Relaxed structures: Ga3N2P

In Ga3N2P, every Ga atom was replaced by Al or In. Each began in the structure of Ga3N2P, and the atoms and the lattice relaxed within its symmetry.

In3N2P (P3m1), relaxed in PBEsol (Quantum ESPRESSO) (doubtful: the result may have an error that comes from the set-up or the analysis):
{"group": "P3m1", "cell": {"a": 3.71, "c": 18.398}, "sites": [["In", "1a", 0, 0, 0.1845], ["In", "1a", 0, 0, 0.4823], ["In", "1a", 0, 0, 0.8354], ["In", "1c", "2/3", "1/3", 0.0346], ["In", "1c", "2/3", "1/3", 0.3337], ["In", "1c", "2/3", "1/3", 0.6317], ["N", "1a", 0, 0, 0.3019], ["N", "1a", 0, 0, 0.6004], ["N", "1c", "2/3", "1/3", 0.1514], ["N", "1c", "2/3", "1/3", 0.4517], ["P", "1a", 0, 0, 0.9707], ["P", "1c", "2/3", "1/3", 0.7715]]}

Al3N2P (P3m1), held on the lattice of Ga3N2P, relaxed in PBEsol (Quantum ESPRESSO) (doubtful: the result may have an error that comes from the set-up or the analysis):
{"group": "P3m1", "cell": {"a": 3.386, "c": 16.864}, "sites": [["Al", "1a", 0, 0, 0.1888], ["Al", "1a", 0, 0, 0.479], ["Al", "1a", 0, 0, 0.8348], ["Al", "1c", "2/3", "1/3", 0.0428], ["Al", "1c", "2/3", "1/3", 0.334], ["Al", "1c", "2/3", "1/3", 0.6238], ["N", "1a", 0, 0, 0.3029], ["N", "1a", 0, 0, 0.5932], ["N", "1c", "2/3", "1/3", 0.1575], ["N", "1c", "2/3", "1/3", 0.4481], ["P", "1a", 0, 0, 0.9768], ["P", "1c", "2/3", "1/3", 0.7682]]}
